Crystal record: HgP2 (R3m)

The starting structure is a calculated one from the Alexandria database (agm002119510).

How was it computed?
Structure relaxed by r2SCAN+rVV10 in the program VASP. Also run on that structure: RPA@r2SCAN (VASP). Relaxed separately: rev-vdW-DF2 (VASP).

Computing times, on virtual CPUs of a shared Intel Xeon server
Method | k-points | One run
r2SCAN+rVV10 (VASP) | 13×13×13 | not given
rev-vdW-DF2 (VASP) | 13×13×13 | not given
rSCAN (GPAW) | 13×13×13 | 16 min on 4 CPUs
HSE06 (VASP) | 12×12×12 | not given
RPA@r2SCAN (VASP) | n/a | not given
One run is the wall time to compute the 3-atom cell from scratch, at fixed geometry with those k-points, plus any analysis of its bands, orbitals and charges, which differs between methods. HSE06 (VASP) takes its exact exchange from every second k-point along each axis. The RPA's time for a cell covers about twenty starts of its program, on the primitive cell and several k-meshes, which count as one run.

Spin-orbit coupling is left out of the properties listed below, though the crystal holds Hg. The formation energy's elemental references include orthorhombic P. The RPA's numerical error is about 5 meV per atom in a crystal with a clear gap and 15 in one without, or at times three times that, so it doesn't resolve smaller differences.

Where are the atoms?
The crystal is trigonal (R3m). Its primitive cell in extended XYZ format, in Å:
3
Lattice="-3.2626 0 0 1.6313 -2.8255 0 1.6313 0.9418 7.4121" pbc="T T T"
P 0 -1.884 2.994
P 1.631 -0.942 4.216
Hg 0 -1.884 7.376

What does the calculation predict?
Property | Method and value
Band gap (eV) | r2SCAN+rVV10 gives 0.70, rev-vdW-DF2 gives 0.61
Formation energy (eV/atom) | r2SCAN+rVV10 gives 0.038, rev-vdW-DF2 gives 0.023, RPA@r2SCAN gives 0.036
Volume per atom (Å³) | r2SCAN+rVV10 gives 22.78, rev-vdW-DF2 gives 22.94
Bulk modulus (GPa) | rev-vdW-DF2 gives 31

In r2SCAN+rVV10 the gap is indirect; the conduction edge is mainly P p and P s. LDA in the program GPAW disagrees on the band gap, giving 0.00 eV. OptPBE-vdW in the program VASP disagrees on the volume per atom, giving 24.87 Å³. Local-orbital LDA in the program SIESTA has no result, as it relaxes the parent to another structure.

What is known of its stability?
At 0 K, rev-vdW-DF2 finds no imaginary vibration at the zone centre. In r2SCAN+rVV10 it is unstable against its elements.